HfTa2C3 (Cmmm)

This crystal was modelled from HfTa2C3 (I4/mmm; itself made from TaC by substitution) by rearranging the Hf and Ta atoms into a pattern of space group Cmmm.

PBEsol: plane-wave DFT (VASP), gave the structure
PET-MAD-S 1.6: machine-learned potential, relaxed for itself

Computing times, on virtual CPUs of a shared server
Method | k-points | One run
PBEsol (VASP) | 8×8×8 | 2.4 min on 4 CPUs
rSCAN (VASP) | 8×8×8 | 3.7 min on 8 CPUs
PET-MAD-S 1.6 | n/a | under 1 s on 1 CPU
One run is the wall time to compute the 12-atom cell from scratch, at fixed geometry with those k-points, plus any analysis of its bands, orbitals and charges, which differs between methods.

The density of states is a broadened average over interpolated bands, and can be 20% or more from the value at the Fermi level itself. The formation energy's elemental references include diamond-cubic C.

The crystal is orthorhombic (Cmmm). Its primitive cell in POSCAR format:
HfTa2C3
1.0
-3.1749 3.1749 0
-3.1761 -3.1761 0
-1.588 -1.588 6.7357
C Hf Ta
6 2 4
Direct
0.5 0.8311 0.3378
0 0.3311 0.3378
0 0.9957 0.0086
0.5 0.4971 0.0059
0 0.6665 0.667
0.5 0.1652 0.6696
0 0.498 0.004
0 0.1642 0.6715
0.5 0.9968 0.0065
0.5 0.6655 0.6691
0 0.8311 0.3378
0.5 0.3311 0.3378

Formation energy (eV/atom): PBEsol gives −0.810, PET-MAD-S 1.6 gives −0.867
Volume per atom (Å³): PBEsol gives 11.32, PET-MAD-S 1.6 gives 11.48
Bulk modulus (GPa): PET-MAD-S 1.6 gives 246
Density of states within 0.4 eV of E_F (states/eV per atom): PBEsol gives 0.28

It has no band gap in PBEsol, and the states at the Fermi level are mainly Ta d and C p.

At 0 K, PET-MAD-S 1.6 finds no imaginary vibration in a supercell of 48 atoms. In PBEsol another ordering, of space group Cmcm, lies 3 meV/atom lower.